Relaxed structures: InBPSb

Films of InBPSb with (11-20) faces were cut to different thicknesses. Each has the bulk's composition, and bare surfaces. Indices refer to the conventional cell of the ordered crystal (P3m1). The in-plane lattice was held at the bulk's, and all atoms relaxed.

The (11-20) surface of InBPSb (P3m1), 3.9 Å film, relaxed in PBE (VASP):
8
Lattice="6.6713 0 0 0 6.8002 0 0 0 14.963" pbc="T T F"
P 1.35 3.51 6.225
Sb 3.971 5.6 6.471
B 3.02 3.639 7.064
In 6.669 5.386 7.263
In 6.669 1.985 7.7
B 3.02 0.239 7.899
Sb 3.971 2.199 8.492
P 1.35 0.11 8.738

The (11-20) surface of InBPSb (P3m1), 5.9 Å film, relaxed in PBE (VASP):
12
Lattice="6.6713 0 0 0 6.8002 0 0 0 16.9259" pbc="T T F"
P 1.328 3.296 6.294
Sb 3.807 5.753 6.398
In 6.65 5.425 6.664
B 3.021 3.678 6.966
Sb 4.012 2.228 8.463
In 0.254 2.33 8.463
P 1.263 6.778 8.463
B 3.221 6.761 8.463
B 3.021 3.678 9.96
In 6.65 5.425 10.262
Sb 3.807 5.753 10.528
P 1.328 3.296 10.632

The (11-20) surface of InBPSb (P3m1), 7.9 Å film, relaxed in PBE (VASP):
16
Lattice="6.6713 0 0 0 6.8002 0 0 0 18.8889" pbc="T T F"
P 1.327 3.325 6.223
Sb 3.822 5.735 6.476
In 6.646 5.401 6.751
B 2.991 3.672 6.985
In 0.176 2.287 8.284
B 3.196 0.01 8.491
Sb 3.964 2.258 8.488
P 1.227 6.779 8.496
P 1.227 3.379 10.393
B 3.196 3.41 10.398
Sb 3.964 5.658 10.401
In 0.176 5.687 10.605
B 2.991 0.272 11.904
In 6.646 2.001 12.138
Sb 3.822 2.335 12.413
P 1.327 6.725 12.666
